Relaxed structures: PtNiSi2

Films of PtNiSi2 were cut with (010) or (110) faces. Each has the bulk's composition, and bare surfaces. Indices refer to the conventional cell of the ordered crystal (Pmc21). The in-plane lattice was held at the bulk's, and all atoms relaxed.

The (110) surface of PtNiSi2 (Pmc21), 8.8 Å film, relaxed in LDA:
24
Lattice="5.3104 0 0 0 6.6822 0 0 0 20.9703" pbc="T T F"
Si 0.935 0.395 6.682
Si 1.751 3.499 6.754
Pt 2.656 5.65 7.456
Ni 0.016 2.246 7.565
Pt 0.028 4.93 7.67
Ni 2.575 1.664 7.797
Si 4.351 0.373 8.389
Si 3.643 3.519 8.494
Si 0.983 1.929 9.523
Si 1.66 5.054 9.549
Pt 2.67 0.483 10.337
Ni 5.287 3.762 10.404
Ni 2.632 3.248 10.566
Pt 0.014 6.528 10.634
Si 4.315 1.956 11.421
Si 3.638 5.081 11.447
Si 0.988 3.492 12.476
Si 1.696 6.637 12.581
Ni 5.23 5.346 13.174
Pt 2.683 2.081 13.301
Ni 2.671 4.764 13.405
Pt 0.001 1.36 13.515
Si 4.406 3.511 14.216
Si 3.59 6.616 14.288
